Relaxed structures: CoPt2Ni

In CoPt2Ni, one Ni atom in 12 (site 3 of 3) was replaced by Cu or Au. All runs used one cell of 48 atoms, in which the atoms and the lattice relaxed.

CoPt2Ni (Cm), spin-polarized, relaxed in r2SCAN:
{"group": "Cm", "cell": {"a": 5.398, "b": 5.398, "c": 11.251, "beta": 103.86}, "sites": [["Co", "2a", 0.0833, 0.5, 0.1667], ["Co", "2a", 0.0839, 0, 0.168], ["Co", "2a", 0.4156, 0.5, 0.8316], ["Ni", "2a", 0.2503, 0.5, 0.5004], ["Ni", "2a", 0.2514, 0, 0.5022], ["Ni", "2a", 0.4158, 0, 0.8314], ["Pt", "4b", 0.0831, 0.2502, 0.6663], ["Pt", "4b", 0.2495, 0.25, 0.9991], ["Pt", "4b", 0.4171, 0.2503, 0.3345]]}

CoPt2Ni (started in Cm), spin-polarized, relaxed in PBEsol (doubtful: it relaxed to a cell whose proportions differ from the given one's by over 8%):
{"group": "Fmm2", "cell": {"a": 5.338, "b": 5.339, "c": 21.73}, "sites": [["Co", "4a", 0, 0, 0.0841], ["Co", "4a", 0, 0, 0.5834], ["Co", "4a", 0, 0, 0.9159], ["Ni", "4a", 0, 0, 0.2507], ["Ni", "4a", 0, 0, 0.4159], ["Ni", "4a", 0, 0, 0.7501], ["Pt", "8b", 0.25, 0.25, 0.0001], ["Pt", "8b", 0.25, 0.25, 0.1663], ["Pt", "8b", 0.25, 0.25, 0.3336]]}

Cu substituting for Ni (site 3 of 3) in CoPt2Ni (Cm), 1 in 12, spin-polarized, relaxed in r2SCAN:
48
Lattice="0.0009 -7.6369 0.0011 7.6369 -0.0009 -0.0011 -1.9106 -1.9106 10.9269" pbc="T T T"
Pt 1.909 -7.638 0.015
Pt 0 -5.728 0.015
Pt 3.818 -5.729 0.001
Pt 1.909 -3.82 0.001
Pt 5.727 -3.819 0.017
Pt -0.001 -1.91 0.005
Pt 3.819 -1.911 0.017
Pt 5.727 -0.002 0.003
Co -0.003 -7.641 1.839
Co 3.822 -7.636 1.836
Ni 1.915 -5.723 1.839
Ni 5.725 -5.731 1.841
Co 0.002 -3.816 1.836
Co 3.814 -3.824 1.842
Ni 1.907 -1.912 1.841
Ni 5.731 -1.907 1.842
Pt 5.729 -7.637 3.633
Pt 3.818 -5.732 3.633
Pt 1.906 -3.82 3.633
Pt 5.737 -3.819 3.649
Pt 0.001 -1.909 3.633
Pt 3.819 -1.901 3.649
Pt 1.906 -7.636 3.653
Pt 0.001 -5.732 3.653
Ni 1.887 -5.751 5.442
Ni 5.743 -5.731 5.44
Ni 1.906 -1.894 5.44
Ni 5.739 -1.899 5.441
Ni 0.006 -7.632 5.462
Ni 3.817 -7.641 5.457
Ni -0.004 -3.821 5.457
Cu 3.819 -3.819 5.461
Pt 1.911 -7.639 7.296
Pt 5.731 -7.64 7.263
Pt -0.001 -5.727 7.296
Pt 3.818 -5.741 7.265
Pt 1.896 -3.819 7.265
Pt 5.732 -3.819 7.291
Pt -0.002 -1.907 7.263
Pt 3.819 -1.906 7.291
Co -0.004 -7.642 9.106
Co 3.822 -7.632 9.103
Co 1.918 -5.72 9.093
Co 5.718 -5.735 9.093
Co 0.006 -3.816 9.103
Co 3.812 -3.825 9.098
Co 1.903 -1.92 9.093
Co 5.728 -1.91 9.092

Cu substituting for Ni (site 3 of 3) in CoPt2Ni (Cm), 1 in 12, spin-polarized, relaxed in PBEsol (doubtful: it relaxed to a cell whose proportions differ from the given one's by over 8%):
48
Lattice="0.0005 -7.5566 0.0001 7.5566 -0.0005 -0.0001 -1.8891 -1.8891 10.8615" pbc="T T T"
Pt 3.778 -5.668 0.001
Pt 1.889 -3.779 0.001
Co 0 -7.558 1.827
Co 3.78 -7.558 1.826
Ni 1.889 -5.668 1.825
Ni 5.669 -5.669 1.825
Co 0 -3.777 1.826
Co 3.779 -3.778 1.833
Ni 1.888 -1.889 1.825
Ni 5.669 -1.889 1.826
Pt 1.889 -7.557 3.613
Pt 5.669 -7.557 3.614
Pt 0 -5.668 3.613
Pt 3.779 -5.672 3.61
Pt 1.885 -3.778 3.61
Pt 5.672 -3.779 3.611
Pt 0 -1.888 3.614
Pt 3.778 -1.885 3.611
Ni 0.001 -7.556 5.428
Ni 3.779 -7.557 5.429
Ni 1.875 -5.682 5.416
Ni 5.682 -5.682 5.417
Ni 0 -3.778 5.429
Cu 3.779 -3.779 5.434
Ni 1.875 -1.875 5.417
Ni 5.682 -1.875 5.416
Pt 1.888 -7.557 7.249
Pt 5.669 -7.557 7.249
Pt 0 -5.669 7.249
Pt 0 -1.888 7.249
Pt 3.779 -5.675 7.254
Pt 1.882 -3.778 7.254
Pt 5.675 -3.779 7.254
Pt 3.778 -1.883 7.254
Co 1.888 -5.669 9.034
Co 5.668 -5.669 9.037
Co 3.777 -3.78 9.043
Co 1.888 -1.889 9.037
Co 5.669 -1.889 9.037
Co 0.001 -7.556 9.05
Co 3.778 -7.556 9.051
Co 0.001 -3.779 9.051
Pt -1.888 -7.557 10.859
Pt 3.779 -5.667 10.859
Pt 1.89 -3.779 10.859
Pt 5.667 -3.779 10.855
Pt 0 -1.889 10.859
Pt 3.778 -1.89 10.855

Au substituting for Ni (site 3 of 3) in CoPt2Ni (Cm), 1 in 12, spin-polarized, relaxed in r2SCAN:
48
Lattice="0 -7.6475 -0.002 7.6475 0 0.002 -1.909 -1.909 11.014" pbc="T T T"
Pt 1.912 -7.646 0.003
Pt 5.737 -7.648 0.015
Pt 0.001 -5.736 0.003
Pt 3.823 -5.735 0.016
Pt 1.912 -3.824 0.016
Pt 5.736 -3.823 0.003
Pt 0 -1.911 0.015
Pt 3.825 -1.911 0.003
Co 0.001 -7.646 1.842
Co 3.821 -7.649 1.83
Ni 1.899 -5.748 1.838
Ni 5.747 -5.743 1.839
Co -0.001 -3.826 1.83
Co 3.829 -3.819 1.837
Ni 1.904 -1.901 1.839
Ni 5.743 -1.904 1.841
Pt 3.823 -5.777 3.61
Pt 1.871 -3.824 3.61
Pt 5.769 -3.822 3.59
Pt 3.826 -1.878 3.59
Pt 1.905 -7.649 3.651
Pt 5.744 -7.648 3.685
Pt -0.001 -5.743 3.651
Pt 0 -1.903 3.685
Ni -0.004 -7.651 5.5
Ni 3.826 -7.644 5.503
Ni 1.885 -5.762 5.475
Ni 5.754 -5.767 5.482
Ni 0.003 -3.821 5.503
Au 3.826 -3.822 5.505
Ni 1.881 -1.893 5.482
Ni 5.774 -1.874 5.491
Pt 1.908 -7.642 7.317
Pt 0.005 -5.74 7.317
Pt 5.745 -7.644 7.359
Pt 3.826 -5.763 7.423
Pt 1.884 -3.822 7.423
Pt 5.779 -3.822 7.398
Pt 0.004 -1.903 7.359
Pt 3.825 -1.869 7.398
Co 0.008 -7.64 9.186
Co 3.822 -7.648 9.195
Co 1.895 -5.752 9.176
Co 5.759 -5.741 9.181
Co 0 -3.826 9.195
Co 3.83 -3.818 9.198
Co 1.906 -1.888 9.181
Co 5.747 -1.901 9.184

Au substituting for Ni (site 3 of 3) in CoPt2Ni (Cm), 1 in 12, spin-polarized, relaxed in PBEsol (doubtful: it relaxed to a cell whose proportions differ from the given one's by over 8%):
48
Lattice="0.0009 -7.5628 0.0001 7.5628 -0.0009 -0.0001 -1.8906 -1.8906 10.9538" pbc="T T T"
Pt 3.781 -5.672 0.003
Pt 1.892 -3.782 0.003
Co -0.001 -7.565 1.836
Co 3.785 -7.565 1.822
Ni 1.878 -5.685 1.825
Ni 5.686 -5.685 1.825
Co -0.002 -3.779 1.822
Co 3.784 -3.779 1.833
Ni 1.878 -1.878 1.825
Ni 5.685 -1.879 1.826
Pt 1.884 -7.563 3.64
Pt 5.68 -7.563 3.641
Pt 0.001 -5.679 3.64
Pt 3.782 -5.707 3.575
Pt 1.857 -3.781 3.575
Pt 5.707 -3.782 3.577
Pt 0 -1.883 3.641
Pt 3.782 -1.856 3.577
Ni 0.001 -7.563 5.476
Ni 3.782 -7.563 5.476
Ni 1.862 -5.702 5.461
Ni 5.702 -5.702 5.462
Ni 0.001 -3.781 5.476
Au 3.782 -3.782 5.477
Ni 1.862 -1.862 5.462
Ni 5.701 -1.862 5.462
Pt 1.885 -7.563 7.316
Pt 5.679 -7.564 7.317
Pt 0 -5.679 7.316
Pt 0 -1.884 7.317
Pt 3.782 -5.707 7.379
Pt 1.856 -3.782 7.379
Pt 5.707 -3.782 7.38
Pt 3.781 -1.857 7.38
Co 0.003 -7.561 9.135
Co 3.78 -7.561 9.148
Co 1.88 -5.684 9.125
Co 5.684 -5.684 9.128
Co 0.002 -3.784 9.148
Co 3.779 -3.784 9.139
Co 1.879 -1.88 9.128
Co 5.683 -1.88 9.128
Pt 5.672 -3.781 10.947
Pt 3.782 -1.892 10.947
Pt -1.889 -7.563 10.951
Pt 3.781 -5.672 10.952
Pt 1.892 -3.782 10.952
Pt -0.001 -1.89 10.951
